Relaxed structures: CdHgSSe

In CdHgSSe, every Cd atom was replaced by Mn, Zn or Pb. Each began in the structure of CdHgSSe, and the atoms and the lattice relaxed within its symmetry.

PbHgSSe (P3m1), held on the lattice of CdHgSSe, relaxed in PBEsol (Quantum ESPRESSO):
{"group": "P3m1", "cell": {"a": 4.236, "c": 6.907}, "sites": [["Hg", "1b", "1/3", "2/3", 0.4191], ["Pb", "1a", 0, 0, 0.0277], ["S", "1a", 0, 0, 0.4742], ["Se", "1b", "1/3", "2/3", 0.8331]]}
